Monoclinic Bi4SOSe2Cl4 from first principles

This crystal was modelled from Bi2SSeCl2 (P3m1) by replacing 50% of the S by O in an ordered pattern.

Structure relaxed by r2SCAN+D3(BJ) in our DFT code. Relaxed separately: the hybrid HSE06+D3(BJ) (our DFT code) and rVV10 (our DFT code).

Computing times, on virtual CPUs of a shared AMD EPYC server
Method | k-points | One run
r2SCAN+D3(BJ) (our DFT code) | 6×6×6 | 2.3 min on 2 CPUs
rVV10 (our DFT code) | 6×6×6 | 2.9 min on 1 CPU
LAK (VASP) | 6×6×6 | not given
DD-PBE0 (our DFT code) | 4×4×4 | 2.6 min on 4 CPUs
HSE06+D3(BJ) (our DFT code) | 4×4×4 | 2.3 min on 4 CPUs
One run is the wall time to compute the 12-atom cell from scratch, at fixed geometry with those k-points, plus any analysis of its bands, orbitals and charges, which differs between methods. One run of DD-PBE0 (our DFT code) leaves out the run for its permittivity. Semilocal runs correct the energies, forces and stresses of HSE06+D3(BJ) (our DFT code) for a coarse k-mesh, and a single run's time leaves them out.

Spin-orbit coupling is left out of the properties listed below, though the crystal holds Bi. The formation energy's elemental references include the S8 molecule. HSE06+D3(BJ) (our DFT code): In tests on layered crystals, this functional made a layer's own lattice about 1% too small, and put the layers about 3% too close. The HSE06+D3(BJ) k-mesh is coarse, which can put its gap about 0.05 eV off.

Method | Band gap (eV) | Formation energy (eV/atom) | Volume per atom (Å³) | Harmonic-mean electron mass (m_e)
r2SCAN+D3(BJ) | 1.73 | −0.872 | 27.10 | 0.767
HSE06+D3(BJ) | 2.05 | −0.789 | 25.70 | 0.704
rVV10 | 1.30 | −0.856 | 27.48 | 0.519

In r2SCAN+D3(BJ) the gap is indirect; the valence edge is mainly Se p and S p; the conduction edge is mainly Bi p. OptPBE-vdW in the program VASP has no result, as it relaxes the crystal to another structure.

At 0 K, r2SCAN+D3(BJ) finds it unstable, with imaginary vibration at the zone centre (down to 38i cm⁻¹).

The crystal is monoclinic (Cm). Its primitive cell in extended XYZ format, in Å:
12
Lattice="-1.9725 3.4165 0 -6.5218 -3.7654 0.0677 4.1567 0.1223 10.9128" pbc="T T T"
O -5.934 -1.148 1.017
S -2.483 -1.434 1.572
Cl -4.759 -2.748 3.655
Cl -1.789 1.245 3.423
Cl 2.476 1.429 10.056
Cl -2.6 0.777 9.473
Se -0.414 -0.239 6.768
Se -4.288 -0.198 6.599
Bi -5.949 -3.435 0.756
Bi -4.202 -0.149 0.111
Bi -0.15 2.191 5.366
Bi -2.354 -1.359 5.006